Relaxed structures: InGaSeTe

In InGaSeTe, every In atom was replaced by Au, Hg or Tl. Each began in the structure of InGaSeTe, and the atoms and the lattice relaxed within its symmetry.

InGaSeTe (P-6m2), relaxed in PBE+D3(BJ) (VASP):
{"group": "P-6m2", "cell": {"a": 4.056, "c": 16.703}, "sites": [["Ga", "2g", 0, 0, 0.073], ["In", "2h", "1/3", "2/3", 0.4163], ["Se", "2g", 0, 0, 0.3398], ["Te", "2h", "1/3", "2/3", 0.1503]]}

TlGaSeTe (P-6m2), relaxed in PBE+D3(BJ) (VASP):
{"group": "P-6m2", "cell": {"a": 4.121, "c": 16.568}, "sites": [["Ga", "2g", 0, 0, 0.0739], ["Se", "2g", 0, 0, 0.3316], ["Te", "2h", "1/3", "2/3", 0.1497], ["Tl", "2h", "1/3", "2/3", 0.4132]]}

AuGaSeTe (P-6m2), held on the lattice of InGaSeTe, relaxed in PBE+D3(BJ) (VASP):
{"group": "P-6m2", "cell": {"a": 4.057, "c": 16.695}, "sites": [["Au", "2h", "1/3", "2/3", 0.4139], ["Ga", "2g", 0, 0, 0.0739], ["Se", "2g", 0, 0, 0.3671], ["Te", "2h", "1/3", "2/3", 0.152]]}
